Relaxed structures: PdHg

The amount of Au in PdHg was varied, by putting it in place of one Pd atom in cells of 40, 20 and 8 atoms. In each cell the atoms and the lattice relaxed.

Au substituting for Pd in PdHg (P4/mmm), 5% Au, relaxed in r2SCAN (VASP):
{"group": "I4/m", "cell": {"a": 9.629, "c": 15.336}, "sites": [["Au", "2b", 0, 0, 0.5], ["Hg", "8g", 0, 0.5, 0.124], ["Hg", "16i", 0.1001, 0.7994, 0.1241], ["Hg", "16i", 0.1014, 0.7981, 0.3719], ["Pd", "2a", 0, 0, 0], ["Pd", "4e", 0, 0, 0.2481], ["Pd", "8h", 0.0985, 0.2955, 0.5], ["Pd", "8h", 0.1002, 0.3006, 0], ["Pd", "16i", 0.0986, 0.3004, 0.2498]]}

Au substituting for Pd in PdHg (P4/mmm), 5% Au, relaxed in PBEsol (VASP):
{"group": "I4/m", "cell": {"a": 9.514, "c": 15.177}, "sites": [["Au", "2a", 0, 0, 0], ["Hg", "8g", 0, 0.5, 0.1241], ["Hg", "16i", 0.1, 0.7995, 0.3757], ["Hg", "16i", 0.1013, 0.7982, 0.1277], ["Pd", "2b", 0, 0, 0.5], ["Pd", "4e", 0, 0, 0.2515], ["Pd", "8h", 0.0987, 0.2963, 0], ["Pd", "8h", 0.1002, 0.3004, 0.5], ["Pd", "16i", 0.0988, 0.3004, 0.2502]]}

Au substituting for Pd in PdHg (P4/mmm), 10% Au, relaxed in r2SCAN (VASP):
{"group": "I4/m", "cell": {"a": 9.62, "c": 7.723}, "sites": [["Au", "2a", 0, 0, 0], ["Hg", "4d", 0, 0.5, 0.25], ["Hg", "16i", 0.1014, 0.7971, 0.2591], ["Pd", "2b", 0, 0, 0.5], ["Pd", "8h", 0.0949, 0.2919, 0], ["Pd", "8h", 0.1009, 0.304, 0.5]]}

Au substituting for Pd in PdHg (P4/mmm), 10% Au, relaxed in PBEsol (VASP):
{"group": "I4/m", "cell": {"a": 9.508, "c": 7.635}, "sites": [["Au", "2a", 0, 0, 0], ["Hg", "4d", 0, 0.5, 0.25], ["Hg", "16i", 0.1013, 0.7974, 0.2582], ["Pd", "2b", 0, 0, 0.5], ["Pd", "8h", 0.0956, 0.2932, 0], ["Pd", "8h", 0.101, 0.3036, 0.5]]}

Au substituting for Pd in PdHg (P4/mmm), 25% Au, relaxed in r2SCAN (VASP) (doubtful):
{"group": "I4/mmm", "cell": {"a": 6.045, "c": 7.942}, "sites": [["Au", "2b", 0, 0, 0.5], ["Hg", "8f", 0.25, 0.25, 0.25], ["Pd", "2a", 0, 0, 0], ["Pd", "4c", 0, 0.5, 0]]}

Au substituting for Pd in PdHg (P4/mmm), 25% Au, relaxed in PBEsol (VASP):
{"group": "I4/mmm", "cell": {"a": 5.979, "c": 7.834}, "sites": [["Au", "2b", 0, 0, 0.5], ["Hg", "8f", 0.25, 0.25, 0.25], ["Pd", "2a", 0, 0, 0], ["Pd", "4c", 0, 0.5, 0]]}

Au substituting for Pd in PdHg (P4/mmm), 25% Au, relaxed in LDA (Quantum ESPRESSO):
{"group": "I4/mmm", "cell": {"a": 5.933, "c": 7.69}, "sites": [["Au", "2b", 0, 0, 0.5], ["Hg", "8f", 0.25, 0.25, 0.25], ["Pd", "2a", 0, 0, 0], ["Pd", "4c", 0, 0.5, 0]]}
